Relaxed structures from a DFT study of H on O's site in HfO2 (P21/c)

They can include metastable forms and reference structures, such as a clean host or a free molecule. Learned potentials proposed many of the starting structures, and made any amorphous part.

A periodic cell (HHf48O95, atomic moments summing to 0.7 μB), relaxed in r2SCAN:
144
Lattice="-4.249 10.3634 -5.2171 -4.249 -10.3634 -5.2171 -6.8419 0 10.4537" pbc="T T T"
Hf -7.626 0.191 -8.953
O -9.095 1.332 -7.946
O -8.657 -1.34 -7.72
H -6.783 0.907 -7.082
O -6.854 -4.299 -7.024
Hf -10.194 -0.193 -6.714
Hf -8.04 -2.808 -6.296
Hf -8.079 2.341 -6.261
O -6.335 -1.67 -6.011
O -6.298 3.409 -6.047
O -4.492 -9.112 -5.341
O -4.495 -3.924 -5.331
O -4.503 1.241 -5.342
O -9.727 1.287 -5.262
O -4.49 6.437 -5.334
O -9.111 -1.282 -5.088
O -7.286 -3.462 -4.415
O -7.284 1.706 -4.425
O -7.3 6.908 -4.402
Hf -5.566 -7.54 -4.124
Hf -10.693 -2.365 -4.123
Hf -5.583 -2.367 -4.123
Hf -5.58 2.808 -4.141
Hf -5.586 7.985 -4.125
Hf -8.473 -4.959 -3.686
Hf -3.364 -4.969 -3.68
Hf -8.477 0.217 -3.707
Hf -3.357 0.222 -3.687
Hf -8.473 5.398 -3.686
Hf -3.36 5.399 -3.691
O -6.764 -6.05 -3.406
O -11.873 -0.867 -3.391
O -6.758 -0.874 -3.401
O -6.757 4.307 -3.414
O -10.041 -3.843 -2.714
O -4.927 -3.836 -2.718
O -10.042 1.338 -2.691
O -4.921 1.34 -2.724
O -4.927 6.517 -2.72
O -4.466 -6.511 -2.495
O -9.557 -1.33 -2.478
O -4.44 -1.329 -2.489
O -9.553 3.851 -2.479
O -4.439 3.851 -2.489
O -7.728 -4.298 -1.8
O -2.623 -4.323 -1.788
O -12.846 0.87 -1.78
O -7.719 0.883 -1.809
O -2.612 0.874 -1.805
O -7.724 6.054 -1.798
Hf -6.012 -5.398 -1.516
Hf -11.122 -0.21 -1.508
Hf -6.011 -0.21 -1.517
Hf -6.011 4.963 -1.518
Hf -8.902 -2.802 -1.072
Hf -3.793 -2.805 -1.078
Hf -8.9 2.373 -1.074
Hf -3.785 2.379 -1.077
Hf -8.885 7.566 -1.074
O -7.197 -6.879 -0.78
O -12.312 -1.705 -0.77
O -7.187 -1.71 -0.789
O -2.068 -1.725 -0.805
O -7.184 3.463 -0.793
O -2.065 3.468 -0.799
O -7.168 8.656 -0.796
O -10.48 -3.91 -0.1
O -5.36 -3.924 -0.107
O -10.469 1.26 -0.093
O -5.346 1.26 -0.108
O -10.466 6.444 -0.104
O -5.355 6.432 -0.11
O -9.995 -6.426 0.13
O -4.866 -6.441 0.117
O -4.867 -1.253 0.128
O -9.996 -1.25 0.142
O -9.988 3.927 0.132
O -4.87 3.925 0.124
O -8.186 -8.62 0.834
O -8.159 -3.455 0.818
O -13.279 -3.449 0.828
O -13.277 1.71 0.841
O -8.151 1.719 0.815
O -3.028 1.723 0.809
O -8.157 6.905 0.815
Hf -6.447 -7.554 1.107
Hf -11.566 -2.368 1.103
Hf -6.436 -2.368 1.097
Hf -11.56 2.809 1.104
Hf -6.433 2.81 1.097
Hf -9.334 -4.96 1.537
Hf -9.324 0.228 1.534
Hf -4.198 0.222 1.543
Hf -9.333 5.399 1.535
O -7.625 -6.038 1.829
O -7.617 -0.869 1.82
O -2.477 -0.86 1.815
O -12.732 4.316 1.821
O -7.615 4.312 1.817
O -12.745 -0.841 1.874
O -10.901 -3.839 2.51
O -5.788 -3.842 2.504
O -10.912 1.328 2.515
O -5.781 1.334 2.504
O -10.902 6.513 2.507
O -10.42 -6.515 2.742
O -5.298 -1.329 2.738
O -10.418 3.844 2.738
O -5.305 3.849 2.737
O -10.422 9.025 2.741
O -10.422 -1.334 2.756
O -8.593 -4.317 3.437
O -8.595 0.868 3.43
O -3.445 0.895 3.417
O -8.589 6.055 3.429
Hf -11.986 -5.395 3.711
Hf -6.871 -5.397 3.71
Hf -11.921 -0.25 3.723
Hf -6.868 -0.215 3.707
Hf -11.997 4.948 3.715
Hf -6.87 4.968 3.706
Hf -9.767 -7.985 4.149
Hf -9.768 2.38 4.148
Hf -4.644 2.372 4.145
Hf -9.768 7.547 4.143
Hf -9.753 -2.825 4.161
O -8.048 -6.907 4.433
O -8.047 -1.722 4.429
O -8.051 3.462 4.424
O -6.229 1.26 5.111
O -5.736 -1.252 5.348
O -10.85 9.111 5.344
O -10.843 -6.437 5.353
O -10.842 -1.261 5.351
O -10.846 3.923 5.355
O -9.024 -3.463 6.048
O -9.032 1.728 6.04
Hf -7.301 -2.377 6.318
Hf -7.305 2.812 6.315
Hf -5.086 0.222 6.756
O -8.483 -0.869 7.035
O -8.481 4.317 7.037
O -6.657 1.336 7.724
Hf -7.745 -0.218 8.919

A periodic cell (HHf24O47, charge +1), relaxed in HSE06:
72
Lattice="5.9776 -5.1817 -5.2301 5.9776 5.1817 -5.2301 3.3847 0 10.4407" pbc="T T T"
O 8.492 0.881 -7.044
Hf 10.187 -0.227 -6.747
Hf 7.29 -2.8 -6.31
Hf 7.304 2.371 -6.326
O 9.018 -1.733 -6.032
O 10.829 1.262 -5.347
O 6.218 -1.259 -5.109
O 11.325 -1.26 -5.125
O 6.22 3.926 -5.124
O 8.026 -3.461 -4.38
O 8.027 1.743 -4.416
Hf 9.752 -2.377 -4.139
Hf 9.74 2.8 -4.139
Hf 6.864 0.22 -3.704
Hf 11.978 0.203 -3.72
O 8.591 -0.85 -3.438
O 5.425 -3.839 -2.688
O 10.415 1.331 -2.739
O 5.296 1.354 -2.727
O 5.772 -1.308 -2.498
O 10.897 -1.34 -2.513
O 5.808 3.873 -2.499
O 12.739 0.88 -1.852
H 7.667 -4.322 -1.833
O 2.486 0.874 -1.804
O 7.613 0.875 -1.809
Hf 14.44 -0.22 -1.558
Hf 4.2 -0.195 -1.533
Hf 9.328 -0.215 -1.544
Hf 6.386 -2.74 -1.065
Hf 6.438 2.382 -1.093
O 8.167 -1.781 -0.871
O 3.041 -1.706 -0.786
O 8.136 3.523 -0.808
O 4.873 1.249 -0.112
O 9.993 1.255 -0.129
O 5.373 -1.28 0.102
O 10.452 -1.266 0.101
O 7.206 -3.526 0.711
O 7.191 1.72 0.784
O 12.318 1.701 0.787
Hf 8.9 -2.395 1.061
Hf 8.903 2.806 1.074
Hf 0.875 0.18 1.48
Hf 6.022 0.228 1.514
Hf 11.119 0.207 1.513
O 7.716 -0.897 1.781
O 12.851 -0.866 1.801
O 2.602 -0.841 1.849
O 7.716 4.293 1.804
O 9.546 -3.848 2.477
O 4.425 1.323 2.498
O 9.555 1.329 2.479
O 4.923 -1.342 2.723
O 10.035 -1.338 2.717
O 10.035 3.843 2.705
O 6.747 0.868 3.393
Hf 3.431 -0.254 3.703
Hf 8.467 -0.217 3.681
Hf 5.595 -2.829 4.136
Hf 5.575 2.379 4.126
O 7.299 -1.721 4.421
O 7.288 3.463 4.412
O 9.113 -3.935 5.1
O 3.999 1.237 5.09
O 9.12 1.254 5.091
O 4.502 -1.265 5.32
O 6.308 1.723 6.018
Hf 8.041 -2.369 6.302
Hf 8.024 2.801 6.294
Hf 5.141 0.214 6.743
O 6.852 -0.874 7.027

A periodic cell (HHf24O47, charge -1), relaxed in HSE06:
72
Lattice="5.9776 -5.1817 -5.2301 5.9776 5.1817 -5.2301 3.3847 0 10.4407" pbc="T T T"
O 8.522 0.909 -7.038
Hf 10.333 -0.182 -6.731
Hf 7.338 -2.807 -6.324
Hf 7.313 2.364 -6.306
O 9.043 -1.707 -6.038
O 10.679 1.306 -5.256
O 6.227 -1.253 -5.125
O 11.337 -1.341 -5.11
O 6.203 3.95 -5.114
O 8.053 -3.496 -4.469
O 7.992 1.762 -4.382
Hf 9.743 -2.38 -4.157
Hf 9.745 2.813 -4.117
Hf 11.986 0.204 -3.792
Hf 6.861 0.201 -3.691
O 8.579 -0.873 -3.422
O 5.295 -3.838 -2.769
O 5.284 1.3 -2.736
O 10.415 1.334 -2.715
O 5.76 -1.355 -2.509
O 10.9 -1.339 -2.522
O 5.794 3.767 -2.544
H 7.832 -3.974 -2.058
O 12.736 0.876 -1.859
O 7.608 0.844 -1.805
O 2.517 0.874 -1.835
Hf 14.44 -0.208 -1.556
Hf 4.229 -0.245 -1.527
Hf 9.333 -0.237 -1.532
Hf 6.42 -2.927 -1.06
Hf 6.43 2.349 -1.094
O 8.187 -1.754 -0.817
O 3.006 -1.677 -0.751
O 8.153 3.436 -0.81
O 4.865 1.225 -0.116
O 9.992 1.242 -0.113
O 5.355 -1.277 0.12
O 10.499 -1.257 0.105
O 7.194 -3.439 0.811
O 7.187 1.695 0.796
O 12.31 1.709 0.768
Hf 8.906 -2.361 1.061
Hf 8.899 2.789 1.077
Hf 0.853 0.204 1.549
Hf 5.999 0.203 1.514
Hf 11.162 0.211 1.542
O 7.717 -0.875 1.807
O 12.865 -0.871 1.797
O 7.733 4.304 1.778
O 2.562 -0.817 1.892
O 9.56 -3.849 2.474
O 4.439 1.323 2.492
O 9.561 1.326 2.493
O 4.888 -1.324 2.745
O 10.042 -1.33 2.712
O 10.033 3.839 2.719
O 6.749 0.871 3.402
Hf 3.347 -0.226 3.718
Hf 8.466 -0.217 3.68
Hf 5.579 -2.836 4.129
Hf 5.568 2.377 4.115
O 7.281 -1.707 4.407
O 7.293 3.455 4.396
O 9.111 -3.909 5.079
O 3.984 1.255 5.091
O 9.115 1.252 5.092
O 4.478 -1.26 5.331
O 6.305 1.71 6.004
Hf 8.054 -2.363 6.286
Hf 8.027 2.797 6.296
Hf 5.142 0.208 6.744
O 6.83 -0.904 7.033

A periodic cell (HHf24O47, net moment 1 μB), relaxed in HSE06:
72
Lattice="5.9776 -5.1817 -5.2301 5.9776 5.1817 -5.2301 3.3847 0 10.4407" pbc="T T T"
O 8.51 0.894 -7.042
Hf 10.267 -0.19 -6.74
Hf 7.32 -2.796 -6.325
Hf 7.31 2.363 -6.316
O 9.037 -1.714 -6.036
O 10.712 1.291 -5.278
O 6.225 -1.257 -5.12
O 11.334 -1.288 -5.119
O 6.209 3.934 -5.128
O 8.035 -3.469 -4.414
O 8 1.76 -4.394
Hf 9.751 -2.372 -4.15
Hf 9.743 2.807 -4.132
Hf 6.861 0.21 -3.696
Hf 11.974 0.21 -3.748
O 8.588 -0.856 -3.43
O 5.365 -3.853 -2.751
O 5.292 1.336 -2.729
O 10.418 1.337 -2.716
O 5.763 -1.337 -2.511
O 10.897 -1.338 -2.516
O 5.819 3.84 -2.52
H 7.693 -4.277 -1.899
O 12.738 0.876 -1.855
O 2.503 0.876 -1.816
O 7.605 0.858 -1.802
Hf 14.441 -0.217 -1.567
Hf 4.219 -0.225 -1.528
Hf 9.321 -0.232 -1.531
Hf 6.396 -2.866 -1.064
Hf 6.437 2.374 -1.096
O 8.183 -1.781 -0.845
O 3.018 -1.689 -0.771
O 8.147 3.5 -0.812
O 4.871 1.248 -0.118
O 9.991 1.248 -0.119
O 5.357 -1.264 0.11
O 10.482 -1.263 0.105
O 7.199 -3.487 0.77
O 7.193 1.714 0.784
O 12.32 1.698 0.777
Hf 8.902 -2.377 1.058
Hf 8.904 2.801 1.077
Hf 0.862 0.189 1.474
Hf 6.014 0.221 1.504
Hf 11.14 0.209 1.528
O 7.717 -0.885 1.79
O 12.858 -0.875 1.808
O 7.717 4.296 1.792
O 2.586 -0.819 1.866
O 9.557 -3.848 2.47
O 4.428 1.324 2.491
O 9.559 1.328 2.485
O 4.917 -1.336 2.731
O 10.039 -1.332 2.714
O 10.034 3.839 2.709
O 6.747 0.873 3.393
Hf 3.422 -0.251 3.707
Hf 8.465 -0.215 3.677
Hf 5.589 -2.836 4.139
Hf 5.574 2.379 4.122
O 7.294 -1.714 4.414
O 7.29 3.462 4.407
O 9.124 -3.923 5.073
O 3.998 1.241 5.088
O 9.114 1.25 5.091
O 4.499 -1.268 5.328
O 6.31 1.715 6.012
Hf 8.048 -2.366 6.295
Hf 8.026 2.802 6.296
Hf 5.146 0.21 6.746
O 6.842 -0.891 7.031

A periodic cell (HHf24O47, charge +1), relaxed in DD-RSH-CAM:
72
Lattice="5.9776 -5.1817 -5.2301 5.9776 5.1817 -5.2301 3.3847 0 10.4407" pbc="T T T"
O 8.5 0.89 -7.056
Hf 10.184 -0.225 -6.747
Hf 7.294 -2.797 -6.311
Hf 7.309 2.373 -6.326
O 9.012 -1.724 -6.02
O 10.836 1.264 -5.349
O 6.209 -1.261 -5.106
O 11.316 -1.261 -5.123
O 6.209 3.922 -5.123
O 8.033 -3.472 -4.393
O 8.033 1.734 -4.428
Hf 9.749 -2.379 -4.141
Hf 9.736 2.797 -4.138
Hf 6.868 0.217 -3.704
Hf 11.982 0.201 -3.72
O 8.584 -0.861 -3.425
O 5.439 -3.839 -2.69
O 10.425 1.329 -2.742
O 5.306 1.353 -2.731
O 5.76 -1.304 -2.495
O 10.886 -1.339 -2.51
O 5.799 3.875 -2.498
O 12.745 0.888 -1.865
H 7.675 -4.309 -1.836
O 2.491 0.884 -1.817
O 7.619 0.885 -1.823
Hf 14.435 -0.218 -1.56
Hf 4.195 -0.191 -1.533
Hf 9.324 -0.213 -1.545
Hf 6.378 -2.726 -1.057
Hf 6.443 2.385 -1.093
O 8.156 -1.767 -0.856
O 3.033 -1.695 -0.773
O 8.135 3.529 -0.797
O 4.883 1.252 -0.116
O 10.004 1.255 -0.132
O 5.359 -1.276 0.108
O 10.441 -1.269 0.104
O 7.207 -3.531 0.7
O 7.198 1.711 0.772
O 12.325 1.69 0.775
Hf 8.894 -2.398 1.06
Hf 8.899 2.803 1.075
Hf 0.875 0.174 1.47
Hf 6.027 0.227 1.514
Hf 11.123 0.204 1.513
O 7.711 -0.905 1.793
O 12.846 -0.877 1.813
O 7.71 4.284 1.815
O 2.595 -0.848 1.863
O 9.555 -3.85 2.473
O 4.434 1.32 2.495
O 9.566 1.327 2.476
O 4.918 -1.344 2.725
O 10.025 -1.337 2.72
O 10.026 3.845 2.708
O 6.753 0.878 3.381
Hf 3.439 -0.261 3.706
Hf 8.464 -0.215 3.681
Hf 5.601 -2.829 4.137
Hf 5.578 2.381 4.126
O 7.294 -1.712 4.433
O 7.281 3.472 4.423
O 9.122 -3.933 5.095
O 4.009 1.237 5.086
O 9.13 1.256 5.087
O 4.496 -1.27 5.326
O 6.313 1.713 6.005
Hf 8.038 -2.37 6.3
Hf 8.019 2.798 6.292
Hf 5.145 0.211 6.743
O 6.846 -0.884 7.04

A periodic cell (HHf24O47, charge -1), relaxed in DD-RSH-CAM:
72
Lattice="5.9776 -5.1817 -5.2301 5.9776 5.1817 -5.2301 3.3847 0 10.4407" pbc="T T T"
O 8.527 0.919 -7.051
Hf 10.326 -0.181 -6.732
Hf 7.338 -2.808 -6.325
Hf 7.316 2.366 -6.307
O 9.032 -1.699 -6.022
O 10.698 1.311 -5.265
O 6.214 -1.256 -5.119
O 11.321 -1.338 -5.106
O 6.191 3.947 -5.109
O 8.063 -3.513 -4.494
O 8 1.75 -4.395
Hf 9.737 -2.386 -4.154
Hf 9.743 2.806 -4.117
Hf 11.995 0.205 -3.79
Hf 6.864 0.197 -3.691
O 8.573 -0.884 -3.408
O 5.301 -3.843 -2.772
O 5.295 1.295 -2.74
O 10.425 1.332 -2.72
O 5.747 -1.351 -2.507
O 10.888 -1.34 -2.516
O 5.777 3.762 -2.545
H 7.857 -3.9 -2.095
O 2.525 0.886 -1.853
O 12.744 0.882 -1.87
O 7.613 0.852 -1.817
Hf 14.437 -0.208 -1.554
Hf 4.223 -0.242 -1.525
Hf 9.335 -0.233 -1.532
Hf 6.432 -2.919 -1.064
Hf 6.434 2.351 -1.094
O 8.183 -1.734 -0.794
O 8.163 3.426 -0.801
O 2.997 -1.668 -0.737
O 4.881 1.228 -0.124
O 10.002 1.244 -0.116
O 5.335 -1.275 0.128
O 10.49 -1.262 0.111
O 7.194 -3.435 0.811
O 7.193 1.686 0.785
O 12.317 1.696 0.753
Hf 8.903 -2.36 1.068
Hf 8.899 2.781 1.08
Hf 0.857 0.203 1.547
Hf 6 0.204 1.513
Hf 11.166 0.208 1.543
O 7.712 -0.88 1.821
O 12.857 -0.884 1.81
O 7.729 4.294 1.786
O 2.556 -0.825 1.908
O 9.57 -3.853 2.47
O 4.45 1.319 2.488
O 9.572 1.322 2.492
O 4.876 -1.326 2.75
O 10.032 -1.328 2.717
O 10.023 3.84 2.723
O 6.758 0.882 3.389
Hf 3.347 -0.228 3.722
Hf 8.465 -0.216 3.682
Hf 5.581 -2.839 4.126
Hf 5.569 2.378 4.115
O 7.272 -1.697 4.421
O 7.285 3.463 4.409
O 9.118 -3.908 5.075
O 3.989 1.256 5.088
O 9.124 1.253 5.089
O 4.469 -1.262 5.335
O 6.31 1.697 5.989
Hf 8.048 -2.369 6.286
Hf 8.024 2.792 6.295
Hf 5.143 0.205 6.745
O 6.821 -0.917 7.048

A periodic cell (HHf24O47, net moment 1 μB), relaxed in DD-RSH-CAM:
72
Lattice="5.9776 -5.1817 -5.2301 5.9776 5.1817 -5.2301 3.3847 0 10.4407" pbc="T T T"
O 8.517 0.906 -7.056
Hf 10.263 -0.191 -6.74
Hf 7.322 -2.794 -6.324
Hf 7.313 2.365 -6.317
O 9.028 -1.706 -6.022
O 10.72 1.295 -5.281
O 6.215 -1.26 -5.116
O 11.325 -1.288 -5.116
O 6.199 3.931 -5.125
O 8.043 -3.482 -4.43
O 8.007 1.749 -4.41
Hf 9.748 -2.375 -4.15
Hf 9.741 2.802 -4.132
Hf 6.865 0.207 -3.696
Hf 11.976 0.208 -3.744
O 8.581 -0.867 -3.417
O 5.376 -3.855 -2.754
O 5.303 1.333 -2.734
O 10.426 1.334 -2.72
O 5.749 -1.332 -2.51
O 10.887 -1.339 -2.513
O 5.809 3.841 -2.52
H 7.698 -4.237 -1.898
O 12.745 0.883 -1.866
O 2.51 0.886 -1.83
O 7.613 0.87 -1.817
Hf 14.436 -0.215 -1.567
Hf 4.216 -0.22 -1.526
Hf 9.321 -0.229 -1.533
Hf 6.395 -2.849 -1.058
Hf 6.441 2.377 -1.098
O 8.177 -1.762 -0.826
O 3.01 -1.679 -0.759
O 8.145 3.505 -0.8
O 10.002 1.249 -0.12
O 4.883 1.254 -0.123
O 5.34 -1.263 0.116
O 10.472 -1.266 0.109
O 7.2 -3.492 0.764
O 7.199 1.704 0.771
O 12.328 1.688 0.764
Hf 8.897 -2.381 1.058
Hf 8.9 2.797 1.076
Hf 0.869 0.184 1.47
Hf 6.016 0.218 1.502
Hf 11.145 0.204 1.527
O 7.711 -0.892 1.804
O 12.852 -0.885 1.819
O 7.711 4.285 1.804
O 2.58 -0.831 1.878
O 9.566 -3.851 2.466
O 4.439 1.319 2.487
O 9.569 1.325 2.482
O 4.91 -1.337 2.735
O 10.029 -1.331 2.717
O 10.024 3.841 2.711
O 6.755 0.882 3.38
Hf 3.423 -0.254 3.704
Hf 8.463 -0.216 3.679
Hf 5.593 -2.839 4.136
Hf 5.576 2.381 4.121
O 7.286 -1.706 4.428
O 7.284 3.47 4.42
O 9.133 -3.924 5.072
O 4.008 1.24 5.083
O 9.124 1.252 5.086
O 4.491 -1.271 5.33
O 6.317 1.704 5.996
Hf 8.046 -2.367 6.294
Hf 8.022 2.798 6.297
Hf 5.148 0.21 6.746
O 6.833 -0.902 7.045
